Computed properties of Li2InAlTe4 (I-4)

Li2InAlTe4 was derived from Li2InAlSe4 (I-4; itself made from Ag2InAlSe4 by substitution) by replacing Se by Te.

How was it computed?
The geometry is from PBEsol (VASP, 520 eV cutoff) under symmetry constraints. Single-point runs followed with the hybrid PBE0@PBE (GPAW). Values from the machine-learned potential PET-MAD-S 1.6 follow a separate relaxation.

Computing times, on virtual CPUs of a shared server
Method | k-points | One run
PBEsol (VASP) | 6×6×6 | not given
r2SCAN (VASP) | 6×6×6 | not given
PBE0@PBE (GPAW) | 3×3×3 | 82 s on 2 CPUs
PET-MAD-S 1.6 | n/a | under 1 s on 1 CPU
One run is the wall time to compute the 8-atom cell from scratch, at fixed geometry with those k-points, plus any analysis of its bands, orbitals and charges, which differs between methods.

The PBE0@PBE k-mesh misses a band edge, which was reached by a step of 0.19 eV along the PBEsol bands. Spin-orbit coupling is left out of the properties listed below, though the crystal holds Te.

Where are the atoms?
The crystal is tetragonal (I-4). Its primitive cell in POSCAR format:
Li2InAlTe4
1.0
-3.1899 3.1899 -6.0857
3.1899 -3.1899 -6.0857
-3.1899 -3.1899 6.0857
Li Al Te In
2 1 4 1
Direct
0.75 0.25 0.5
0.5 0.5 0
0.25 0.75 0.5
0.3775 0.3936 0.5099
0.8837 0.8676 0.4901
0.6064 0.1163 0.9839
0.1324 0.6225 0.0161
0 0 0

What does the calculation predict?
Band gap (eV): PBEsol gives 1.76, PBE0@PBE gives 3.19
Formation energy (eV/atom): PBEsol gives −0.621, PET-MAD-S 1.6 gives −0.838
Volume per atom (Å³): PBEsol gives 30.96, PET-MAD-S 1.6 gives 31.57
Bulk modulus (GPa): PET-MAD-S 1.6 gives 27

In PBEsol the gap is indirect; the valence edge is mainly Te p; the conduction edge is mainly In s and Te p.

What is known of its stability?
At 0 K, PET-MAD-S 1.6 finds no imaginary vibration in a supercell of 64 atoms.